Relaxed structures from a DFT study of O on C's site in C (Fd-3m)

They can include metastable forms, forms that only their symmetry keeps from distorting, and reference structures, such as a clean host or a free molecule. Many lattices were held, and may come from another functional.

A supercell with the defect (63 C and 1 O atoms, charge +1, net moment 1 μB), relaxed in r2SCAN:
64
Lattice="0 0 7.1222 0 -7.1222 0 7.1222 0 0" pbc="T T T"
C 4.013 -6.676 0.446
C 5.802 -4.904 0.438
C 0.446 -3.11 0.446
C 4.001 -3.121 0.442
C 5.768 -1.355 0.425
C 2.218 -1.321 0.438
C 2.25 -4.873 0.454
O 0.588 -6.534 0.588
C 3.131 -5.782 1.34
C 1.34 -3.991 1.34
C 4.901 -4.006 1.339
C 3.116 -2.221 1.339
C 6.676 -2.219 1.323
C 4.903 -0.446 1.323
C 6.673 -5.725 1.397
C 1.397 -0.449 1.397
C 2.25 -6.668 2.249
C 5.802 -6.684 2.218
C 0.454 -4.873 2.249
C 4.014 -4.893 2.229
C 2.23 -3.108 2.229
C 5.79 -3.111 2.224
C 0.438 -1.321 2.218
C 4.011 -1.333 2.224
C 1.34 -5.782 3.131
C 4.901 -5.783 3.116
C 3.119 -4.003 3.119
C 6.677 -3.999 3.124
C 1.339 -2.221 3.116
C 4.896 -2.227 3.11
C 3.124 -0.445 3.124
C 6.68 -0.443 3.117
C 0.446 -6.676 4.012
C 4.001 -6.68 4.001
C 2.23 -4.893 4.014
C 5.79 -4.899 4.011
C 0.442 -3.121 4.001
C 4.007 -3.116 4.006
C 2.224 -1.332 4.011
C 5.781 -1.341 3.995
C 3.116 -5.783 4.901
C 6.676 -5.799 4.903
C 1.339 -4.006 4.901
C 4.896 -4.012 4.895
C 3.11 -2.227 4.895
C 6.674 -2.248 4.874
C 1.324 -0.446 4.903
C 4.874 -0.449 4.874
C 2.218 -6.684 5.801
C 5.768 -6.697 5.767
C 0.438 -4.904 5.801
C 4.011 -4.899 5.79
C 2.224 -3.111 5.79
C 5.781 -3.127 5.781
C 0.425 -1.355 5.767
C 3.995 -1.341 5.781
C 6.51 -0.612 6.51
C 4.903 -5.799 6.676
C 1.397 -5.725 6.673
C 3.124 -3.999 6.677
C 6.68 -4.005 6.679
C 1.324 -2.219 6.676
C 4.874 -2.248 6.673
C 3.117 -0.443 6.679

A supercell with the defect (215 C and 1 O atoms, charge +1, net moment 1 μB), relaxed in r2SCAN:
216
Lattice="0 0 10.6834 0 -10.6834 0 10.6834 0 0" pbc="T T T"
C 4.013 -10.235 0.448
C 7.568 -10.242 0.442
C 5.791 -8.458 0.446
C 9.363 -8.467 0.438
C 0.448 -6.671 0.448
C 4.014 -6.669 0.448
C 7.571 -6.681 0.443
C 2.226 -4.893 0.446
C 5.785 -4.899 0.444
C 9.347 -4.898 0.444
C 0.442 -3.116 0.442
C 4.003 -3.112 0.443
C 7.553 -3.131 0.44
C 9.325 -1.359 0.422
C 2.217 -1.321 0.438
C 5.786 -1.337 0.444
C 2.254 -8.43 0.455
O 0.59 -10.093 0.591
C 3.133 -9.341 1.343
C 6.68 -9.349 1.334
C 1.342 -7.55 1.343
C 4.903 -7.564 1.337
C 8.462 -7.569 1.341
C 3.119 -5.781 1.337
C 6.679 -5.788 1.336
C 10.238 -5.783 1.337
C 1.334 -4.003 1.334
C 4.895 -4.004 1.336
C 8.455 -4.008 1.332
C 3.114 -2.221 1.341
C 6.675 -2.228 1.332
C 10.236 -2.222 1.321
C 4.9 -0.445 1.337
C 8.461 -0.448 1.321
C 10.233 -9.284 1.4
C 1.4 -0.45 1.399
C 5.791 -10.238 2.226
C 9.363 -10.245 2.217
C 4.016 -8.452 2.232
C 7.57 -8.458 2.225
C 2.232 -6.668 2.232
C 5.791 -6.676 2.227
C 9.35 -6.673 2.229
C 0.446 -4.893 2.226
C 4.008 -4.893 2.227
C 7.568 -4.897 2.225
C 2.225 -3.113 2.225
C 5.787 -3.116 2.225
C 9.348 -3.113 2.221
C 0.439 -1.321 2.217
C 4.011 -1.333 2.229
C 7.57 -1.336 2.221
C 2.254 -10.228 2.253
C 0.455 -8.43 2.254
C 1.342 -9.341 3.133
C 4.903 -9.346 3.12
C 8.462 -9.342 3.114
C 3.121 -7.563 3.121
C 6.68 -7.566 3.117
C 10.239 -7.551 3.133
C 1.337 -5.781 3.12
C 4.898 -5.785 3.117
C 8.457 -5.785 3.117
C 3.117 -4.003 3.117
C 6.677 -4.006 3.114
C 10.238 -4.003 3.113
C 1.341 -2.221 3.114
C 4.898 -2.226 3.116
C 8.458 -2.225 3.111
C 3.132 -0.444 3.132
C 6.68 -0.446 3.113
C 10.243 -0.441 3.118
C 0.448 -10.235 4.013
C 4.014 -10.236 4.014
C 7.571 -10.24 4.002
C 2.232 -8.452 4.015
C 5.791 -8.457 4.008
C 9.35 -8.455 4.01
C 0.448 -6.669 4.014
C 4.009 -6.674 4.009
C 7.569 -6.677 4.007
C 2.227 -4.893 4.008
C 5.788 -4.896 4.006
C 9.348 -4.896 4.005
C 0.444 -3.112 4.002
C 4.007 -3.115 4.007
C 7.567 -3.117 4.003
C 2.229 -1.333 4.01
C 5.788 -1.336 4.005
C 9.348 -1.336 4.003
C 3.119 -9.346 4.903
C 6.679 -9.347 4.895
C 10.238 -9.347 4.9
C 1.337 -7.564 4.903
C 4.898 -7.566 4.899
C 8.457 -7.567 4.898
C 3.117 -5.785 4.899
C 6.677 -5.787 4.896
C 10.238 -5.785 4.898
C 1.336 -4.004 4.895
C 4.896 -4.006 4.896
C 8.456 -4.008 4.893
C 3.116 -2.226 4.898
C 6.676 -2.227 4.893
C 10.237 -2.226 4.893
C 1.337 -0.445 4.9
C 4.898 -0.445 4.898
C 8.458 -0.446 4.893
C 2.226 -10.238 5.79
C 5.785 -10.24 5.784
C 9.347 -10.24 5.785
C 0.446 -8.458 5.791
C 4.008 -8.457 5.791
C 7.568 -8.458 5.787
C 2.227 -6.676 5.791
C 5.788 -6.677 5.787
C 9.348 -6.679 5.788
C 0.444 -4.899 5.785
C 4.006 -4.896 5.787
C 7.566 -4.899 5.785
C 2.225 -3.116 5.787
C 5.785 -3.117 5.785
C 9.345 -3.12 5.78
C 0.444 -1.337 5.785
C 4.005 -1.336 5.788
C 7.563 -1.338 5.78
C 8.455 -9.351 6.675
C 1.334 -9.349 6.68
C 4.895 -9.347 6.679
C 3.117 -7.566 6.68
C 6.677 -7.569 6.677
C 10.238 -7.571 6.68
C 1.336 -5.788 6.679
C 4.896 -5.787 6.677
C 8.456 -5.791 6.676
C 3.114 -4.006 6.677
C 6.674 -4.009 6.674
C 10.236 -4.015 6.669
C 1.332 -2.228 6.675
C 4.893 -2.227 6.676
C 8.452 -2.231 6.667
C 3.113 -0.446 6.68
C 6.669 -0.447 6.669
C 10.234 -0.449 6.673
C 0.442 -10.242 7.568
C 4.003 -10.24 7.571
C 7.553 -10.243 7.553
C 2.225 -8.459 7.57
C 5.787 -8.459 7.568
C 9.348 -8.463 7.57
C 0.444 -6.681 7.571
C 4.007 -6.677 7.569
C 7.567 -6.681 7.567
C 2.225 -4.897 7.568
C 5.785 -4.899 7.566
C 9.345 -4.903 7.563
C 0.441 -3.13 7.553
C 4.003 -3.117 7.567
C 7.563 -3.121 7.562
C 2.221 -1.336 7.57
C 5.78 -1.338 7.563
C 9.339 -1.345 7.552
C 10.23 -2.255 8.428
C 8.428 -0.453 8.428
C 6.675 -9.351 8.455
C 10.236 -9.363 8.461
C 3.114 -9.343 8.462
C 1.341 -7.57 8.462
C 4.898 -7.567 8.457
C 8.458 -7.572 8.458
C 3.116 -5.785 8.457
C 6.676 -5.791 8.456
C 10.237 -5.79 8.458
C 1.332 -4.008 8.455
C 4.893 -4.008 8.456
C 8.452 -4.016 8.452
C 3.111 -2.225 8.458
C 6.667 -2.231 8.452
C 1.32 -0.448 8.461
C 4.893 -0.446 8.458
C 9.325 -10.262 9.325
C 5.786 -10.24 9.347
C 7.57 -8.463 9.348
C 5.788 -6.679 9.348
C 9.348 -6.681 9.348
C 0.444 -4.898 9.347
C 4.005 -4.896 9.348
C 7.563 -4.903 9.345
C 2.221 -3.113 9.348
C 5.78 -3.12 9.345
C 9.339 -3.131 9.338
C 0.422 -1.359 9.325
C 4.003 -1.336 9.348
C 7.552 -1.345 9.338
C 2.217 -10.245 9.363
C 0.439 -8.467 9.363
C 4.011 -8.455 9.35
C 2.229 -6.673 9.35
C 10.067 -0.616 10.068
C 8.461 -9.363 10.236
C 1.4 -9.284 10.233
C 4.9 -9.347 10.239
C 3.132 -7.551 10.239
C 6.68 -7.571 10.238
C 10.243 -7.566 10.243
C 1.337 -5.783 10.239
C 4.898 -5.785 10.239
C 8.458 -5.79 10.238
C 3.113 -4.003 10.238
C 6.669 -4.015 10.236
C 10.234 -4.01 10.235
C 8.428 -2.255 10.23
C 1.32 -2.222 10.235
C 4.893 -2.226 10.238
C 3.118 -0.441 10.243
C 6.673 -0.449 10.235

A supercell with the defect (63 C and 1 O atoms, charge +1, net moment 1 μB), relaxed in HSE06 with r2SCAN's correction to the forces for the k-mesh:
64
Lattice="0 0 7.0868 0 -7.0868 0 7.0868 0 0" pbc="T T T"
C 3.992 -6.646 0.442
C 5.773 -4.883 0.433
C 0.443 -3.097 0.442
C 3.981 -3.108 0.438
C 5.737 -1.352 0.423
C 2.206 -1.316 0.433
C 2.239 -4.85 0.451
O 0.593 -6.497 0.59
C 3.114 -5.754 1.334
C 1.332 -3.972 1.334
C 4.876 -3.988 1.332
C 3.098 -2.21 1.332
C 6.64 -2.21 1.317
C 4.876 -0.445 1.317
C 6.646 -5.703 1.384
C 1.382 -0.439 1.383
C 5.773 -6.654 2.205
C 2.239 -6.636 2.237
C 0.453 -4.85 2.237
C 3.995 -4.871 2.217
C 2.218 -3.094 2.217
C 5.761 -3.099 2.211
C 0.435 -1.316 2.204
C 3.99 -1.328 2.211
C 1.332 -5.754 3.116
C 4.876 -5.756 3.099
C 3.102 -3.984 3.103
C 6.642 -3.98 3.107
C 1.33 -2.21 3.099
C 4.869 -2.217 3.094
C 3.106 -0.444 3.107
C 6.644 -0.442 3.102
C 0.443 -6.646 3.991
C 3.981 -6.649 3.979
C 2.218 -4.871 3.993
C 5.761 -4.877 3.988
C 0.44 -3.108 3.979
C 3.986 -3.103 3.984
C 2.212 -1.328 3.988
C 5.752 -1.337 3.973
C 6.638 -2.238 4.849
C 4.847 -0.448 4.849
C 3.098 -5.756 4.877
C 6.64 -5.77 4.878
C 1.33 -3.988 4.877
C 4.869 -3.993 4.87
C 3.092 -2.217 4.87
C 1.315 -0.445 4.878
C 5.737 -6.665 5.735
C 0.424 -1.352 5.735
C 2.206 -6.654 5.771
C 0.435 -4.883 5.771
C 3.99 -4.877 5.759
C 2.212 -3.099 5.759
C 5.752 -3.114 5.751
C 3.975 -1.337 5.751
C 6.477 -0.609 6.478
C 4.876 -5.77 6.642
C 1.382 -5.704 6.648
C 3.106 -3.98 6.643
C 6.644 -3.986 6.646
C 1.315 -2.209 6.642
C 4.847 -2.238 6.639
C 3.1 -0.442 6.646

A supercell with the defect (63 C and 1 O atoms, charge +1, net moment 1 μB), relaxed in PBEsol with r2SCAN's correction to the forces for the k-mesh:
64
Lattice="0 0 7.1099 0 -7.1099 0 7.1099 0 0" pbc="T T T"
C 4.005 -6.667 0.443
C 5.79 -4.898 0.436
C 0.445 -3.107 0.443
C 3.994 -3.118 0.44
C 5.759 -1.353 0.425
C 2.214 -1.322 0.436
C 2.244 -4.868 0.452
O 0.572 -6.536 0.574
C 3.123 -5.773 1.337
C 1.336 -3.985 1.337
C 4.891 -4 1.337
C 3.109 -2.218 1.337
C 6.663 -2.217 1.323
C 4.892 -0.446 1.322
C 6.66 -5.719 1.391
C 1.392 -0.452 1.395
C 2.244 -6.658 2.242
C 5.79 -6.675 2.213
C 0.454 -4.868 2.242
C 4.007 -4.887 2.224
C 2.226 -3.105 2.224
C 5.78 -3.109 2.218
C 0.438 -1.322 2.213
C 4.003 -1.333 2.218
C 1.336 -5.773 3.125
C 4.891 -5.774 3.11
C 3.112 -3.997 3.113
C 6.663 -3.993 3.118
C 1.335 -2.219 3.111
C 4.885 -2.224 3.105
C 3.116 -0.446 3.118
C 6.666 -0.443 3.112
C 0.445 -6.667 4.003
C 3.994 -6.671 3.992
C 2.226 -4.887 4.005
C 5.78 -4.892 4.001
C 0.442 -3.118 3.992
C 3.999 -3.113 3.998
C 2.22 -1.333 4.002
C 5.771 -1.34 3.987
C 3.109 -5.774 4.892
C 6.663 -5.788 4.894
C 1.335 -4 4.892
C 4.885 -4.006 4.887
C 3.103 -2.224 4.887
C 6.659 -2.244 4.866
C 1.321 -0.446 4.894
C 4.864 -0.45 4.866
C 2.214 -6.674 5.789
C 5.759 -6.685 5.757
C 0.438 -4.897 5.788
C 4.003 -4.892 5.778
C 2.22 -3.109 5.778
C 5.771 -3.123 5.77
C 0.427 -1.353 5.757
C 3.989 -1.34 5.77
C 6.5 -0.608 6.502
C 4.892 -5.788 6.665
C 1.392 -5.715 6.659
C 3.116 -3.993 6.665
C 6.666 -3.998 6.668
C 1.321 -2.217 6.665
C 4.864 -2.244 6.66
C 3.11 -0.442 6.668
